Relaxed structures: HfNbCN

In HfNbCN, one Hf atom in 7 was replaced by Ti, Zr or Mo. All runs used one cell of 28 atoms, in which the atoms and the lattice relaxed.

HfNbCN (R3m), relaxed in LDA (VASP):
{"group": "R3m", "cell": {"a": 3.146, "c": 15.506}, "sites": [["C", "3a", 0, 0, 0.0012], ["Hf", "3a", 0, 0, 0.2514], ["N", "3a", 0, 0, 0.4997], ["Nb", "3a", 0, 0, 0.7477]]}

HfNbCN (R3m), relaxed in SCAN (VASP):
{"group": "R3m", "cell": {"a": 3.17, "c": 15.675}, "sites": [["C", "3a", 0, 0, 0.9994], ["Hf", "3a", 0, 0, 0.7478], ["N", "3a", 0, 0, 0.4996], ["Nb", "3a", 0, 0, 0.2532]]}

Ti substituting for Hf in HfNbCN (R3m), 1 in 7, relaxed in LDA (VASP):
{"group": "R3", "cell": {"a": 8.287, "c": 15.458}, "sites": [["C", "3a", 0, 0, 0.5709], ["C", "9b", 0.0469, 0.8124, 0.2381], ["C", "9b", 0.1432, 0.4287, 0.5701], ["Hf", "9b", 0.0499, 0.8089, 0.9874], ["Hf", "9b", 0.1415, 0.4258, 0.3204], ["N", "3a", 0, 0, 0.0713], ["N", "9b", 0.0481, 0.81, 0.7387], ["N", "9b", 0.1462, 0.4343, 0.0711], ["Nb", "3a", 0, 0, 0.8239], ["Nb", "9b", 0.046, 0.81, 0.4898], ["Nb", "9b", 0.1459, 0.4313, 0.8244], ["Ti", "3a", 0, 0, 0.3143]]}

Zr substituting for Hf in HfNbCN (R3m), 1 in 7, relaxed in LDA (VASP):
{"group": "R3", "cell": {"a": 8.333, "c": 15.518}, "sites": [["C", "3a", 0, 0, 0.1415], ["C", "9b", 0.0481, 0.8081, 0.8076], ["C", "9b", 0.1429, 0.4287, 0.1417], ["Hf", "9b", 0.0476, 0.8095, 0.5582], ["Hf", "9b", 0.1429, 0.4288, 0.8913], ["N", "3a", 0, 0, 0.6432], ["N", "9b", 0.0475, 0.8096, 0.3098], ["N", "9b", 0.1402, 0.4252, 0.644], ["Nb", "3a", 0, 0, 0.3951], ["Nb", "9b", 0.0483, 0.81, 0.0617], ["Nb", "9b", 0.1431, 0.4285, 0.3953], ["Zr", "3a", 0, 0, 0.8916]]}

Mo substituting for Hf in HfNbCN (R3m), 1 in 7, relaxed in LDA (VASP):
{"group": "R3", "cell": {"a": 8.308, "c": 15.426}, "sites": [["C", "3a", 0, 0, 0.7142], ["C", "9b", 0.0468, 0.2379, 0.3816], ["C", "9b", 0.141, 0.7147, 0.7158], ["Hf", "9b", 0.0486, 0.2398, 0.6319], ["Hf", "9b", 0.1429, 0.717, 0.9641], ["Mo", "3a", 0, 0, 0.9801], ["N", "3a", 0, 0, 0.2143], ["N", "9b", 0.0426, 0.2302, 0.8811], ["N", "9b", 0.1444, 0.7165, 0.2133], ["Nb", "3a", 0, 0, 0.4617], ["Nb", "9b", 0.0484, 0.2345, 0.1273], ["Nb", "9b", 0.1455, 0.7154, 0.4615]]}

Mo substituting for Hf in HfNbCN (R3m), 1 in 7, relaxed in SCAN (VASP):
{"group": "R3", "cell": {"a": 8.382, "c": 15.576}, "sites": [["C", "3a", 0, 0, 0.7134], ["C", "9b", 0.0463, 0.2375, 0.3811], ["C", "9b", 0.1385, 0.7152, 0.7155], ["Hf", "9b", 0.0481, 0.2395, 0.6328], ["Hf", "9b", 0.1426, 0.7175, 0.9645], ["Mo", "3a", 0, 0, 0.9824], ["N", "3a", 0, 0, 0.2151], ["N", "9b", 0.0427, 0.232, 0.8815], ["N", "9b", 0.1446, 0.7166, 0.2137], ["Nb", "3a", 0, 0, 0.4607], ["Nb", "9b", 0.0479, 0.2319, 0.126], ["Nb", "9b", 0.1479, 0.7169, 0.4611]]}
